Relaxed structures: Ni3P2O8

A uniaxial stress strained Ni3P2O8 along [010]. Positive strain is tensile. The atoms and the rest of the lattice relaxed, so that the only stress is the imposed one.

Ni3P2O8 (P21/c), spin-polarized, relaxed in PBEsol (VASP):
{"group": "P2_1/c", "cell": {"a": 5.77, "b": 4.663, "c": 10.062, "beta": 91.13}, "sites": [["Ni", "2b", 0.5, 0, 0], ["Ni", "4e", 0.2451, 0.012, 0.2728], ["O", "4e", 0.0478, 0.701, 0.1739], ["O", "4e", 0.2567, 0.6921, 0.9502], ["O", "4e", 0.2664, 0.2479, 0.1008], ["O", "4e", 0.4691, 0.7365, 0.1628], ["P", "4e", 0.2504, 0.5762, 0.0945]]}

Ni3P2O8 (P21/c), +1% uniaxial strain along [010], spin-polarized, relaxed in PBEsol (VASP):
{"group": "P2_1/c", "cell": {"a": 5.757, "b": 4.71, "c": 10.027, "beta": 91.1}, "sites": [["Ni", "2b", 0.5, 0, 0], ["Ni", "4e", 0.2449, 0.012, 0.2723], ["O", "4e", 0.0482, 0.7, 0.1743], ["O", "4e", 0.2571, 0.692, 0.9499], ["O", "4e", 0.2673, 0.2492, 0.6007], ["O", "4e", 0.4698, 0.7367, 0.1627], ["P", "4e", 0.2511, 0.5762, 0.0946]]}

Ni3P2O8 (P21/c), +2% uniaxial strain along [010], spin-polarized, relaxed in PBEsol (VASP):
{"group": "P2_1/c", "cell": {"a": 5.745, "b": 4.757, "c": 9.992, "beta": 91.07}, "sites": [["Ni", "2b", 0.5, 0, 0], ["Ni", "4e", 0.2448, 0.012, 0.2717], ["O", "4e", 0.0485, 0.6988, 0.1748], ["O", "4e", 0.2574, 0.6917, 0.9495], ["O", "4e", 0.2679, 0.2464, 0.6005], ["O", "4e", 0.4705, 0.7368, 0.1627], ["P", "4e", 0.2519, 0.5761, 0.0946]]}

Ni3P2O8 (P21/c), +3% uniaxial strain along [010], spin-polarized, relaxed in PBEsol (VASP):
{"group": "P2_1/c", "cell": {"a": 5.733, "b": 4.804, "c": 9.957, "beta": 91.04}, "sites": [["Ni", "2b", 0.5, 0, 0], ["Ni", "4e", 0.2446, 0.012, 0.2712], ["O", "4e", 0.0489, 0.6978, 0.1753], ["O", "4e", 0.2577, 0.6915, 0.9491], ["O", "4e", 0.2685, 0.2435, 0.6004], ["O", "4e", 0.4713, 0.7368, 0.1626], ["P", "4e", 0.2525, 0.5761, 0.0946]]}

Ni3P2O8 (P21/c), +3% uniaxial strain along [010], other dimensions held, spin-polarized, relaxed in PBEsol (VASP):
{"group": "P2_1/c", "cell": {"a": 5.77, "b": 4.804, "c": 10.062, "beta": 91.13}, "sites": [["Ni", "2b", 0.5, 0, 0], ["Ni", "4e", 0.2441, 0.0113, 0.2721], ["O", "4e", 0.0515, 0.6951, 0.176], ["O", "4e", 0.2581, 0.6889, 0.9509], ["O", "4e", 0.2707, 0.2449, 0.6018], ["O", "4e", 0.4715, 0.737, 0.1621], ["P", "4e", 0.2539, 0.575, 0.0954]]}
